Relaxed structures: NbWMo

In NbWMo, one Nb atom in 9 was replaced by Ti, Zr or Pb. All runs used one cell of 27 atoms, in which the atoms and the lattice relaxed.

NbWMo (P3m1), relaxed in r2SCAN:
{"group": "P3m1", "cell": {"a": 4.522, "c": 2.777}, "sites": [["Mo", "1a", 0, 0, 0.998], ["Nb", "1b", "1/3", "2/3", 0.3274], ["W", "1c", "2/3", "1/3", 0.6746]]}

Ti substituting for Nb in NbWMo (P3m1), 1 in 9, relaxed in r2SCAN:
{"group": "R3m", "cell": {"a": 13.542, "c": 8.319}, "sites": [["Mo", "9b", 0.2206, 0.1103, 0.1093], ["Mo", "9b", 0.2222, 0.4443, 0.1106], ["Mo", "9b", 0.2222, 0.1111, 0.7776], ["Nb", "3a", 0, 0, 0.22], ["Nb", "3a", 0, 0, 0.553], ["Nb", "18c", 0, 0.3333, 0.8869], ["Ti", "3a", 0, 0, 0.8859], ["W", "9b", 0.1103, 0.2206, 0.6707], ["W", "9b", 0.1108, 0.5554, 0.0026], ["W", "9b", 0.1109, 0.5554, 0.6692]]}

Ti substituting for Nb in NbWMo (P3m1), 1 in 9, relaxed in PBEsol:
{"group": "R3m", "cell": {"a": 13.453, "c": 8.265}, "sites": [["Mo", "9b", 0.2208, 0.1104, 0.1096], ["Mo", "9b", 0.222, 0.111, 0.7778], ["Mo", "9b", 0.2222, 0.4443, 0.1108], ["Nb", "3a", 0, 0, 0.2201], ["Nb", "3a", 0, 0, 0.5535], ["Nb", "18c", 0, 0.3332, 0.8871], ["Ti", "3a", 0, 0, 0.8863], ["W", "9b", 0.1104, 0.2207, 0.6701], ["W", "9b", 0.1108, 0.5554, 0.0021], ["W", "9b", 0.1111, 0.2222, 0.0019]]}

Zr substituting for Nb in NbWMo (P3m1), 1 in 9, relaxed in r2SCAN:
{"group": "R3m", "cell": {"a": 13.591, "c": 8.351}, "sites": [["Mo", "9b", 0.2211, 0.4421, 0.1093], ["Mo", "9b", 0.2218, 0.1109, 0.7775], ["Mo", "9b", 0.2219, 0.4438, 0.7772], ["Nb", "3a", 0, 0, 0.2162], ["Nb", "3a", 0, 0, 0.89], ["Nb", "18c", 0.0001, 0.3331, 0.5536], ["W", "9b", 0.1083, 0.5541, 0.3374], ["W", "9b", 0.1103, 0.5551, 0.6693], ["W", "9b", 0.111, 0.222, 0.3358], ["Zr", "3a", 0, 0, 0.5524]]}

Zr substituting for Nb in NbWMo (P3m1), 1 in 9, relaxed in PBEsol:
{"group": "R3m", "cell": {"a": 13.501, "c": 8.295}, "sites": [["Mo", "9b", 0.2212, 0.4424, 0.4429], ["Mo", "9b", 0.2219, 0.4439, 0.1108], ["Mo", "9b", 0.222, 0.111, 0.1111], ["Nb", "3a", 0, 0, 0.2232], ["Nb", "3a", 0, 0, 0.5502], ["Nb", "18c", 0, 0.3331, 0.8872], ["W", "9b", 0.1086, 0.5543, 0.6702], ["W", "9b", 0.1104, 0.5552, 0.0022], ["W", "9b", 0.1111, 0.2221, 0.6685], ["Zr", "3a", 0, 0, 0.8862]]}

Pb substituting for Nb in NbWMo (P3m1), 1 in 9, relaxed in r2SCAN:
{"group": "R3m", "cell": {"a": 13.602, "c": 8.379}, "sites": [["Mo", "9b", 0.2192, 0.4385, 0.4419], ["Mo", "9b", 0.2206, 0.1103, 0.1077], ["Mo", "9b", 0.2209, 0.1105, 0.4438], ["Nb", "3a", 0, 0, 0.223], ["Nb", "3a", 0, 0, 0.552], ["Nb", "18c", 0.0008, 0.3334, 0.2202], ["Pb", "3a", 0, 0, 0.888], ["W", "9b", 0.1045, 0.5523, 0.6711], ["W", "9b", 0.1104, 0.2208, 0.6715], ["W", "9b", 0.1105, 0.2209, 0.336]]}

Pb substituting for Nb in NbWMo (P3m1), 1 in 9, relaxed in PBEsol:
{"group": "R3m", "cell": {"a": 13.517, "c": 8.318}, "sites": [["Mo", "9b", 0.2191, 0.4383, 0.1088], ["Mo", "9b", 0.2208, 0.1104, 0.7751], ["Mo", "9b", 0.2209, 0.1105, 0.1108], ["Nb", "3a", 0, 0, 0.2178], ["Nb", "3a", 0, 0, 0.8907], ["Nb", "18c", 0.0008, 0.3334, 0.8871], ["Pb", "3a", 0, 0, 0.5547], ["W", "9b", 0.1043, 0.5521, 0.3374], ["W", "9b", 0.1105, 0.221, 0.3373], ["W", "9b", 0.1105, 0.221, 0.0021]]}
